CrPt3S8 (C2/m)

This crystal was modelled from CrPt3Te8 (C2/m) by replacing Te by S.

The geometry is from rev-vdW-DF2 (VASP, 500 eV cutoff) under symmetry constraints. Single-point runs followed with r2SCAN+rVV10 (VASP).

Computing times, on virtual CPUs of a shared AMD EPYC server
Method | k-points | One run
rev-vdW-DF2 (VASP) | 6×6×5 | not given
r2SCAN+rVV10 (VASP) | 6×6×5 | not given
HSE12s (VASP) | 3×3×3 | not given
HSE06 (VASP) | 3×3×3 | not given
PBEsol+DMFT (w2dynamics) | 6×6×6 | 17 min on 8 CPUs
One run is the wall time to compute the 12-atom cell from scratch, at fixed geometry with those k-points, plus any analysis of its bands, orbitals and charges, which differs between methods. DMFT's k-points and times are for primitive cells, which can have fewer atoms, and one run covers its bands and all the iterations of its loop.

The formation energy's elemental references include the S8 molecule. The density of states is a broadened average over interpolated bands, and can be 20% or more from the value at the Fermi level itself. The spins were started parallel, and another order may lie lower.

data_CrPt3S8
_symmetry_space_group_name_H-M 'C2/m'
_symmetry_Int_Tables_number 12
_cell_length_a 9.763
_cell_length_b 7.094
_cell_length_c 7.835
_cell_angle_alpha 90
_cell_angle_beta 128.38
_cell_angle_gamma 90
loop_
_atom_site_label
_atom_site_fract_x
_atom_site_fract_y
_atom_site_fract_z
Cr1 0 0.5 0
S1 0.5377 0 0.3305
S2 0.0414 0 0.3341
S3 0.2106 0.2521 0.1644
Pt1 0 0 0
Pt2 0.25 0.25 0.5

Method | Formation energy (eV/atom) | Spin moment per atom (μB) | Volume per atom (Å³) | Density of states within 0.4 eV of E_F (states/eV per atom)
rev-vdW-DF2 | −0.508 | 0.21 | 17.72 | 0.28
r2SCAN+rVV10 | n/a | 0.22 | n/a | 0.23

It has no band gap in rev-vdW-DF2, and the states at the Fermi level are mainly S p and Cr d. Dynamical mean-field theory (PBEsol+DMFT in w2dynamics; U = 4.5 eV and J = 0.7 eV on Cr d; a static U of 3 eV on S p) describes the paramagnet at 600 K. Such results depend on U and J, and some true Mott insulators stay metals. The paramagnet is a metal whose carriers scatter off the localised d electrons of Cr, so no mass enhancement is given. It has unscreened d moments of up to 3.0 μB.